Relaxed structures: Cd2HgS2Se

In Cd2HgS2Se, every Cd atom was replaced by Mg or Zn. Each began in the structure of Cd2HgS2Se, and the atoms and the lattice relaxed within its symmetry.

Mg2HgS2Se (P3m1), held on the lattice of Cd2HgS2Se, relaxed in PBEsol (VASP):
{"group": "P3m1", "cell": {"a": 4.196, "c": 10.295}, "sites": [["Hg", "1c", "2/3", "1/3", 0.6805], ["Mg", "1a", 0, 0, 0.3179], ["Mg", "1b", "1/3", "2/3", 0.0011], ["S", "1b", "1/3", "2/3", 0.2446], ["S", "1c", "2/3", "1/3", 0.9312], ["Se", "1a", 0, 0, 0.5748]]}
